Relaxed structures: Ba4SrZn5

Films of Ba4SrZn5 with (110) faces were cut to different thicknesses. Each has the bulk's composition, and bare surfaces. The in-plane lattice was held at the bulk's, and all atoms relaxed.

Ba4SrZn5 (P4/mmm), relaxed in PBEsol:
{"group": "P4/mmm", "cell": {"a": 3.948, "c": 19.846}, "sites": [["Ba", "2g", 0, 0, 0.1951], ["Ba", "2g", 0, 0, 0.3987], ["Sr", "1a", 0, 0, 0], ["Zn", "1d", 0.5, 0.5, 0.5], ["Zn", "2h", 0.5, 0.5, 0.0926], ["Zn", "2h", 0.5, 0.5, 0.2973]]}

The (110) surface of Ba4SrZn5 (P4/mmm), 5.6 Å film, relaxed in r2SCAN:
20
Lattice="20.3432 0 0 0 5.6903 0 0 0 15.8088" pbc="T T F"
Ba 4.011 2.845 6.341
Ba 8.084 2.845 6.332
Ba 12.26 2.845 6.332
Ba 16.333 2.845 6.341
Sr 0 2.845 6.474
Zn 1.93 0 6.897
Zn 6.064 0 6.93
Zn 14.28 0 6.93
Zn 18.413 0 6.897
Zn 10.172 0 6.988
Zn 10.172 2.845 8.821
Zn 1.93 2.845 8.912
Zn 6.064 2.845 8.879
Zn 14.28 2.845 8.879
Zn 18.413 2.845 8.912
Sr 0 0 9.335
Ba 4.011 0 9.468
Ba 8.084 0 9.476
Ba 12.26 0 9.476
Ba 16.333 0 9.468

The (110) surface of Ba4SrZn5 (P4/mmm), 5.6 Å film, relaxed in PBEsol:
20
Lattice="19.8468 0 0 0 5.5835 0 0 0 15.8088" pbc="T T F"
Ba 3.939 2.792 6.328
Ba 7.905 2.792 6.315
Ba 11.942 2.792 6.315
Ba 15.908 2.792 6.328
Sr 0 2.792 6.464
Zn 1.927 0 6.945
Zn 17.92 0 6.945
Zn 5.935 0 6.958
Zn 9.923 0 7.004
Zn 13.912 0 6.958
Zn 9.923 2.792 8.805
Zn 1.927 2.792 8.864
Zn 5.935 2.792 8.851
Zn 13.912 2.792 8.851
Zn 17.92 2.792 8.864
Sr 0 0 9.345
Ba 3.939 0 9.48
Ba 7.905 0 9.494
Ba 11.942 0 9.494
Ba 15.908 0 9.48

The (110) surface of Ba4SrZn5 (P4/mmm), 8.4 Å film, relaxed in r2SCAN:
30
Lattice="20.3432 0 0 0 5.6903 0 0 0 18.6175" pbc="T T F"
Ba 4.007 2.845 6.39
Ba 8.114 2.845 6.403
Ba 12.23 2.845 6.403
Ba 16.336 2.845 6.39
Sr 0 2.845 6.642
Zn 1.89 0 6.713
Zn 6.068 0 6.682
Zn 10.172 0 6.685
Zn 14.275 0 6.682
Zn 18.453 0 6.713
Sr 0 0 9.309
Ba 4.005 0 9.309
Ba 8.128 0 9.309
Ba 12.215 0 9.309
Ba 16.338 0 9.309
Zn 2.011 2.845 9.309
Zn 6.083 2.845 9.309
Zn 10.172 2.845 9.309
Zn 14.26 2.845 9.309
Zn 18.332 2.845 9.309
Zn 1.89 0 11.905
Zn 6.068 0 11.936
Zn 10.172 0 11.932
Zn 14.275 0 11.936
Zn 18.453 0 11.905
Sr 0 2.845 11.975
Ba 4.007 2.845 12.228
Ba 8.114 2.845 12.214
Ba 12.23 2.845 12.214
Ba 16.336 2.845 12.228

The (110) surface of Ba4SrZn5 (P4/mmm), 8.4 Å film, relaxed in PBEsol:
30
Lattice="19.8468 0 0 0 5.5835 0 0 0 18.6175" pbc="T T F"
Ba 3.919 2.792 6.432
Ba 7.917 2.792 6.434
Ba 11.93 2.792 6.434
Ba 15.927 2.792 6.432
Sr 0 2.792 6.647
Zn 5.926 0 6.727
Zn 9.923 0 6.731
Zn 13.921 0 6.727
Zn 1.874 0 6.759
Zn 17.972 0 6.759
Sr 0 0 9.309
Ba 3.923 0 9.309
Ba 7.936 0 9.309
Ba 11.911 0 9.309
Ba 15.924 0 9.309
Zn 1.979 2.792 9.309
Zn 5.93 2.792 9.309
Zn 9.923 2.792 9.309
Zn 13.917 2.792 9.309
Zn 17.868 2.792 9.309
Zn 1.874 0 11.859
Zn 5.926 0 11.891
Zn 9.923 0 11.887
Zn 13.921 0 11.891
Zn 17.972 0 11.859
Sr 0 2.792 11.971
Ba 3.919 2.792 12.186
Ba 7.917 2.792 12.183
Ba 11.93 2.792 12.183
Ba 15.927 2.792 12.186

The (110) surface of Ba4SrZn5 (P4/mmm), 11.2 Å film, relaxed in r2SCAN:
40
Lattice="20.3432 0 0 0 5.6903 0 0 0 21.4263" pbc="T T F"
Ba 3.96 2.845 6.33
Ba 8.105 2.845 6.301
Ba 12.238 2.845 6.301
Ba 16.383 2.845 6.33
Sr 0 2.845 6.601
Zn 6.07 0 6.711
Zn 10.172 0 6.734
Zn 14.273 0 6.711
Zn 1.803 0 6.773
Zn 18.541 0 6.773
Zn 6.069 2.845 9.019
Zn 10.172 2.845 8.99
Zn 14.274 2.845 9.019
Zn 1.948 2.845 9.156
Zn 18.395 2.845 9.156
Ba 3.998 0 9.346
Ba 16.345 0 9.346
Sr 0 0 9.431
Ba 8.123 0 9.364
Ba 12.221 0 9.364
Sr 0 2.845 11.996
Ba 3.998 2.845 12.081
Ba 8.123 2.845 12.063
Ba 12.221 2.845 12.063
Ba 16.345 2.845 12.081
Zn 1.948 0 12.27
Zn 18.395 0 12.27
Zn 6.069 0 12.407
Zn 10.172 0 12.436
Zn 14.274 0 12.407
Zn 1.803 2.845 14.654
Zn 6.07 2.845 14.715
Zn 10.172 2.845 14.692
Zn 14.273 2.845 14.715
Zn 18.541 2.845 14.654
Sr 0 0 14.826
Ba 3.96 0 15.097
Ba 8.105 0 15.126
Ba 12.238 0 15.126
Ba 16.383 0 15.097

The (110) surface of Ba4SrZn5 (P4/mmm), 11.2 Å film, relaxed in PBEsol:
40
Lattice="19.8468 0 0 0 5.5835 0 0 0 21.4263" pbc="T T F"
Ba 3.882 2.792 6.401
Ba 7.91 2.792 6.364
Ba 11.937 2.792 6.364
Ba 15.964 2.792 6.401
Sr 0 2.792 6.635
Zn 5.929 0 6.791
Zn 9.923 0 6.825
Zn 13.918 0 6.791
Zn 1.817 0 6.85
Zn 18.03 0 6.85
Zn 9.923 2.792 9.022
Zn 5.933 2.792 9.06
Zn 13.914 2.792 9.06
Zn 1.92 2.792 9.181
Zn 17.927 2.792 9.181
Sr 0 0 9.443
Ba 3.921 0 9.397
Ba 7.927 0 9.414
Ba 11.919 0 9.414
Ba 15.926 0 9.397
Sr 0 2.792 11.984
Ba 3.921 2.792 12.029
Ba 7.927 2.792 12.013
Ba 11.919 2.792 12.013
Ba 15.926 2.792 12.029
Zn 1.92 0 12.245
Zn 17.927 0 12.245
Zn 5.933 0 12.367
Zn 9.923 0 12.404
Zn 13.914 0 12.367
Zn 1.817 2.792 14.576
Zn 5.929 2.792 14.635
Zn 9.923 2.792 14.601
Zn 13.918 2.792 14.635
Zn 18.03 2.792 14.576
Sr 0 0 14.791
Ba 3.882 0 15.026
Ba 15.964 0 15.026
Ba 7.91 0 15.063
Ba 11.937 0 15.063
